Crystal record: Hf2Pd3Ag (P4mm)

The starting structure is a calculated one from the Open Quantum Materials Database.

Method
Our DFT code relaxed the cell in r2SCAN, with our DFT code's soft PAW datasets, plane waves to 500 eV, Gaussian smearing of 0.1 eV. A copy was also relaxed with PBEsol (our DFT code) and the machine-learned potential PET-OMat-S.

Computing times, on virtual CPUs of a shared AMD EPYC server
Method | k-points | One run
r2SCAN (our DFT code) | 10×10×4 | 98 s on 1 CPU
r2SCAN (VASP) | 10×10×4 | not given
PBEsol (our DFT code) | 10×10×4 | 54 s on 1 CPU
mTASK (VASP) | 10×10×4 | not given
r2SCAN+SOC (our DFT code) | 10×10×4 | 1.7 min on 2 CPUs
HSE06 (our DFT code) | 10×10×4 | 60 s on 8 CPUs
PET-OMat-S | n/a | under 1 s on 1 CPU
One run is the wall time to compute the 6-atom cell from scratch, at fixed geometry with those k-points, plus any analysis of its bands, orbitals and charges, which differs between methods.

The density of states is a broadened average over interpolated bands, and can be 20% or more from the value at the Fermi level itself.

Properties
Property | Method and value
Formation energy (eV/atom) | r2SCAN gives −0.674, PBEsol gives −0.675, PET-OMat-S gives −0.677
Volume per atom (Å³) | r2SCAN gives 17.20, PBEsol gives 16.84, PET-OMat-S gives 17.52
Bulk modulus (GPa) | PBEsol gives 169, PET-OMat-S gives 143
Density of states at E_F (states/eV per atom) | r2SCAN gives 0.34, PBEsol gives 0.37
Shear modulus (GPa) | PBEsol gives 66, PET-OMat-S gives 48
Debye temperature from elasticity (K) | PBEsol gives 295, PET-OMat-S gives 254
Highest phonon at Γ (cm⁻¹) | PBEsol gives 188, PET-OMat-S gives 178

It has no band gap in r2SCAN. It has none in HSE06 either.

Stability
At 0 K, PBEsol finds no imaginary vibration at the zone centre.

Structure
The crystal is tetragonal (P4mm). Its primitive cell in POSCAR format:
Hf2Pd3Ag
1.0
3.4449 0 0
0 -3.4449 0
0 0 -8.6952
Pd Ag Hf
3 1 2
Direct
0 0 0.6756
0 0 0.3507
0.5 0.5 0.8549
0.5 0.5 0.1829
0 0 0.0004
0.5 0.5 0.5185